Crystal record: ZrZn2In (P4/mmm)

This crystal was derived from ZrZn2Ga (P4/mmm; itself made from HfZn2Ga by substitution) by replacing Ga by In.

How was it computed?
VASP relaxed the cell in PBEsol, with PBE PAW potentials (Zn, Zr_sv, In_d), a 450 eV cutoff, Gaussian smearing of 0.1 eV. A copy was also relaxed with the machine-learned potential MACE-MPA-0 and revPBE (GPAW).

Computing times, on virtual CPUs of a shared server
Method | k-points | One run
PBEsol (VASP) | 9×9×9 | not given
revPBE (GPAW) | 9×9×9 | 4.1 min on 2 CPUs
rSCAN (GPAW) | 9×9×9 | 5.2 min on 4 CPUs
MACE-MPA-0 | n/a | under 1 s on 1 CPU
One run is the wall time to compute the 4-atom cell from scratch, at fixed geometry with those k-points, plus any analysis of its bands, orbitals and charges, which differs between methods.

The density of states is a broadened average over interpolated bands, and can be 20% or more from the value at the Fermi level itself. The Fermi velocity is from interpolated bands, which at times puts it 10 to 20% too low.

Where are the atoms?
{"space_group": "P4/mmm (No. 123)", "abc_angstrom": [4.168, 4.168, 4.075], "angles": [90, 90, 90], "sites": [["Zn", "2e", 0, 0.5, 0.5], ["In", "1a", 0, 0, 0], ["Zr", "1c", 0.5, 0.5, 0]]}

What does the calculation predict?
Property | PBEsol | MACE-MPA-0 | revPBE
Formation energy (eV/atom) | −0.334 | −0.297 | −0.293
Volume per atom (Å³) | 17.70 | 18.45 | 18.83
Bulk modulus (GPa) | 105 | 96 | n/a
Density of states at E_F (states/eV per atom) | 0.34 | n/a | 0.36
Shear modulus (GPa) | 65 | 61 | n/a
Debye temperature from elasticity (K) | 363 | 353 | n/a
Highest phonon at Γ (cm⁻¹) | 220 | 197 | n/a
Mean Fermi velocity (10⁵ m/s) | 6.1 | n/a | 5.9

It has no band gap in PBEsol.

What is known of its stability?
At 0 K, PBEsol finds no imaginary vibration at the zone centre.